Relaxed structures: Ag2Ga

Hydrostatic pressure was applied to Ag2Ga. The atoms and the lattice relaxed at each pressure.

Ag2Ga (P-62m), relaxed in PBEsol (VASP):
{"group": "P-62m", "cell": {"a": 7.626, "c": 2.904}, "sites": [["Ag", "3f", 0, 0.3039, 0], ["Ag", "3g", 0, 0.6373, 0.5], ["Ga", "1b", 0, 0, 0.5], ["Ga", "2c", "1/3", "2/3", 0]]}

Ag2Ga (P-62m), at 1.5 GPa, relaxed in PBEsol (VASP):
{"group": "P-62m", "cell": {"a": 7.594, "c": 2.89}, "sites": [["Ag", "3f", 0, 0.3037, 0], ["Ag", "3g", 0, 0.6371, 0.5], ["Ga", "1b", 0, 0, 0.5], ["Ga", "2c", "1/3", "2/3", 0]]}

Ag2Ga (P-62m), at 3 GPa, relaxed in PBEsol (VASP):
{"group": "P-62m", "cell": {"a": 7.565, "c": 2.876}, "sites": [["Ag", "3f", 0, 0.3036, 0], ["Ag", "3g", 0, 0.6369, 0.5], ["Ga", "1b", 0, 0, 0.5], ["Ga", "2c", "1/3", "2/3", 0]]}

Ag2Ga (P-62m), at 6 GPa, relaxed in PBEsol (VASP):
{"group": "P-62m", "cell": {"a": 7.513, "c": 2.851}, "sites": [["Ag", "3f", 0, 0.3033, 0], ["Ag", "3g", 0, 0.6367, 0.5], ["Ga", "1b", 0, 0, 0.5], ["Ga", "2c", "1/3", "2/3", 0]]}
